Magnetic moments of Ag2CoGe2O6 (Fdd2)

The starting structure is that of Na2ZnSi2O6 (Fdd2), with Zn replaced by Co, Si replaced by Ge, and Na replaced by Ag.

Method
VASP relaxed the atoms and the lattice in PBE+U, with PBE PAW potentials (O, Co, Ge_d, Ag), a 520 eV cutoff, Gaussian smearing of 0.05 eV, U = 3.32 eV on Co d and 4×4×4 k-points along the computed cell's own vectors. r2SCAN was run once at that geometry, with no U, from the same starting spins. The spins are collinear and spin–orbit coupling is left out, so no moment has an orbital part. An atom's moment is the part within a sphere round it, so the atoms' moments needn't add up to the cell's. In a test, such moments on V to Ni lay typically 0.2 to 0.4 μB from measured ordered moments. In a test, a search of spin orders like the one below ended with antiparallel spins for three in four known antiferromagnets, and with parallel ones for seven in eight ferromagnets.

Computing times, on virtual CPUs of a shared server
Method | k-points | Work | Runs | Total CPU time
PBE+U (VASP) | 4×4×4 | 1 cell of 22 atoms, relaxed | 4 | 3.2 h
r2SCAN (VASP) | 4×4×4 | 1 cell of 22 atoms, fixed geometry | 1 | 95 min
A total includes any relaxation, mostly from another method's geometry, and further runs for band edges, spin states, other properties or references, whose cells and meshes can differ.

The PBE+U formation energy is against the pure elements, each relaxed by the same method but with no U on Co. It includes the fitted corrections of Wang et al. (2021) that the Materials Project uses: −0.687 eV for each O and −1.638 eV for each Co. In a test on known compounds, such values lay typically 0.05 eV per atom from measured enthalpies, and over 0.18 in one case of ten. It doesn't show whether the crystal is stable against other compounds.

Structure
The crystal is orthorhombic, Fdd2 (No. 43), with a = 7.461 Å, b = 22.241 Å, c = 7.976 Å. These and the sites are of the conventional cell, and the computed one has 22 atoms.

Element | Site | Position | Spin moment in PBE+U (μB) | Spin moment in r2SCAN (μB)
O | 16b | 0.0324, 0.2332, 0.1294 | 0.04 | 0.06
O | 16b | 0.1914, 0.1430, 0.3387 | 0.00 | 0.00
O | 16b | 0.0552, 0.0764, 0.6298 | 0.04 | 0.05
Co | 8a | 0, 0, 0.7511 | 2.68 | 2.63
Ge | 16b | 0.2354, 0.0833, 0.4876 | 0.01 | 0.01
Ag | 16b | 0.0049, 0.1742, 0.7411 | 0.01 | 0.01

Results
Property | Method and value
Net spin moment of the 22-atom cell | PBE+U gives 6.00 μB, r2SCAN gives 6.00 μB
Formation energy | PBE+U gives −1.454 eV/atom
Volume | PBE+U gives 15.04 Å³ per atom

In PBE+U the state given has parallel spins, and a gap at the computed k-points. Its spins started with sizes of 4 μB on Co. The crystal was first relaxed from a start with parallel spins, and one other pattern of signs was then tried at that geometry. The first state is the one given. The other had antiparallel spins that cancel, and lay within 1 meV per atom of Co of it, above or below. So small a difference leaves the true order open. The relaxation kept the symmetry of the atoms and their starting spins. Any distortions of under 0.02 Å were then averaged out.